Computed properties of MgGaScSe2Te2 (C2)

MgGaScSe2Te2 was modelled from MgGaAlSe2Te2 (C2) by replacing Al by Sc.

Our DFT code relaxed the cell in r2SCAN, with our DFT code's soft PAW datasets, plane waves to 500 eV, Gaussian smearing of 0.02 eV. That geometry also served for the hybrid HSE06 (VASP). A copy was also relaxed with PBEsol (our DFT code).

Computing times, on virtual CPUs of a shared AMD EPYC server
Method | k-points | One run
r2SCAN (our DFT code) | 5×5×6 | 91 s on 1 CPU
PBEsol (our DFT code) | 5×5×6 | 58 s on 1 CPU
r2SCAN+rVV10 (our DFT code) | 5×5×6 | 47 s on 1 CPU
LMBJ (VASP) | 5×5×6 | not given
HISS (our DFT code) | 3×3×4 | 96 s on 1 CPU
HSE06 (VASP) | 3×3×4 | not given
One run is the wall time to compute the 7-atom cell from scratch, at fixed geometry with those k-points, plus any analysis of its bands, orbitals and charges, which differs between methods.

Spin-orbit coupling is left out of the properties listed below, though the crystal holds Te.

data_MgGaScSe2Te2
_symmetry_space_group_name_H-M 'C2'
_symmetry_Int_Tables_number 5
_cell_length_a 8.323
_cell_length_b 12.095
_cell_length_c 5.926
_cell_angle_alpha 90
_cell_angle_beta 133.08
_cell_angle_gamma 90
loop_
_atom_site_label
_atom_site_fract_x
_atom_site_fract_y
_atom_site_fract_z
Mg1 0 0.9998 0
Sc1 0 0.7255 0.5
Ga1 0 0.4928 0
Se1 0.2394 0.6154 0.0112
Te1 0.222 0.362 0.4815

Mg has 2 Se at 2.62 and 2 Te at 2.80 Å; Sc has 2 Se at 2.58 and 2 Te at 2.78 Å; Ga has 2 Se at 2.45 and 2 Te at 2.62 Å.

At 0 K, r2SCAN finds no imaginary vibration at the zone centre.

Property | r2SCAN | HSE06 | PBEsol
Band gap (eV) | 1.15 | 1.67 | 0.84
Formation energy (eV/atom) | −1.029 | n/a | −0.809
Volume per atom (Å³) | 31.13 | n/a | 29.81
Mean static permittivity | 9.5 | n/a | n/a
Bulk modulus (GPa) | n/a | n/a | 25
Harmonic-mean electron mass (m_e) | 0.561 | n/a | 0.507

In r2SCAN the gap is indirect; the valence edge is mainly Te p; the conduction edge is mainly Sc d and Ga s. Local-orbital vdW-DF in the program SIESTA disagrees on the volume per atom, giving 33.47 Å³.